Relaxed structures: BaPbSn2O6

Biaxial strain was applied to BaPbSn2O6 in the (100) plane. Positive strain is tensile. The atoms and the rest of the lattice relaxed, so that the only stress is the imposed one.

BaPbSn2O6 (Amm2), relaxed in r2SCAN (VASP):
{"group": "Amm2", "cell": {"a": 8.222, "b": 5.813, "c": 5.845}, "sites": [["Ba", "2a", 0, 0, 0.9949], ["O", "2a", 0, 0, 0.4951], ["O", "2b", 0.5, 0, 0.4664], ["O", "8f", 0.2515, 0.2417, 0.2352], ["Pb", "2b", 0.5, 0, 0.0488], ["Sn", "4c", 0.2515, 0, 0.498]]}

BaPbSn2O6 (Amm2), -1.5% biaxial strain in the (100) plane, relaxed in r2SCAN (VASP):
{"group": "Amm2", "cell": {"a": 8.302, "b": 5.726, "c": 5.757}, "sites": [["Ba", "2a", 0, 0, 0.9946], ["O", "2a", 0, 0, 0.4953], ["O", "2b", 0.5, 0, 0.4692], ["O", "8f", 0.2517, 0.2424, 0.2363], ["Pb", "2b", 0.5, 0, 0.043], ["Sn", "4c", 0.2517, 0, 0.4974]]}

BaPbSn2O6 (Amm2), -1.5% biaxial strain in the (100) plane, relaxed in PBEsol (ABINIT):
{"group": "Amm2", "cell": {"a": 8.293, "b": 5.724, "c": 5.761}, "sites": [["Ba", "2a", 0, 0, 0.9959], ["O", "2a", 0, 0, 0.4964], ["O", "2b", 0.5, 0, 0.4685], ["O", "8f", 0.251, 0.2406, 0.2351], ["Pb", "2b", 0.5, 0, 0.0446], ["Sn", "4c", 0.2515, 0, 0.4983]]}

BaPbSn2O6 (Amm2), -3% biaxial strain in the (100) plane, relaxed in r2SCAN (VASP):
{"group": "Amm2", "cell": {"a": 8.39, "b": 5.639, "c": 5.669}, "sites": [["Ba", "2a", 0, 0, 0.9945], ["O", "2a", 0, 0, 0.4953], ["O", "2b", 0.5, 0, 0.4722], ["O", "8f", 0.2518, 0.2431, 0.2373], ["Pb", "2b", 0.5, 0, 0.0373], ["Sn", "4c", 0.2518, 0, 0.4969]]}

BaPbSn2O6 (Amm2), -3% biaxial strain in the (100) plane, relaxed in PBEsol (ABINIT):
{"group": "Amm2", "cell": {"a": 8.377, "b": 5.637, "c": 5.673}, "sites": [["Ba", "2a", 0, 0, 0.9956], ["O", "2a", 0, 0, 0.4964], ["O", "2b", 0.5, 0, 0.4717], ["O", "8f", 0.2511, 0.2412, 0.236], ["Pb", "2b", 0.5, 0, 0.0389], ["Sn", "4c", 0.2516, 0, 0.4978]]}

BaPbSn2O6 (Amm2), -4.5% biaxial strain in the (100) plane, relaxed in r2SCAN (VASP) (doubtful):
{"group": "Amm2", "cell": {"a": 8.487, "b": 5.552, "c": 5.581}, "sites": [["Ba", "2b", 0.5, 0, 0.0055], ["O", "2a", 0, 0, 0.5248], ["O", "2b", 0.5, 0, 0.5047], ["O", "8f", 0.2481, 0.2438, 0.7618], ["Pb", "2a", 0, 0, 0.9685], ["Sn", "4c", 0.248, 0, 0.5036]]}

BaPbSn2O6 (Amm2), -4.5% biaxial strain in the (100) plane, relaxed in PBEsol (ABINIT):
{"group": "Amm2", "cell": {"a": 8.469, "b": 5.55, "c": 5.585}, "sites": [["Ba", "2b", 0.5, 0, 0.0045], ["O", "2a", 0, 0, 0.525], ["O", "2b", 0.5, 0, 0.5036], ["O", "8f", 0.2488, 0.2418, 0.7632], ["Pb", "2a", 0, 0, 0.9669], ["Sn", "4c", 0.2482, 0, 0.5026]]}

BaPbSn2O6 (Amm2), -4.5% biaxial strain in the (100) plane, other dimensions held, relaxed in r2SCAN (VASP) (doubtful):
{"group": "Amm2", "cell": {"a": 8.222, "b": 5.552, "c": 5.581}, "sites": [["Ba", "2b", 0.5, 0, 0.0057], ["O", "2a", 0, 0, 0.5227], ["O", "2b", 0.5, 0, 0.5049], ["O", "8f", 0.2478, 0.2453, 0.7601], ["Pb", "2a", 0, 0, 0.9773], ["Sn", "4c", 0.248, 0, 0.5035]]}

BaPbSn2O6 (Amm2), -4.5% biaxial strain in the (100) plane, other dimensions held, relaxed in PBEsol (ABINIT):
{"group": "Amm2", "cell": {"a": 8.217, "b": 5.55, "c": 5.585}, "sites": [["Ba", "2b", 0.5, 0, 0.005], ["O", "2a", 0, 0, 0.5242], ["O", "2b", 0.5, 0, 0.5041], ["O", "8f", 0.2484, 0.2437, 0.7611], ["Pb", "2a", 0, 0, 0.975], ["Sn", "4c", 0.2482, 0, 0.5026]]}
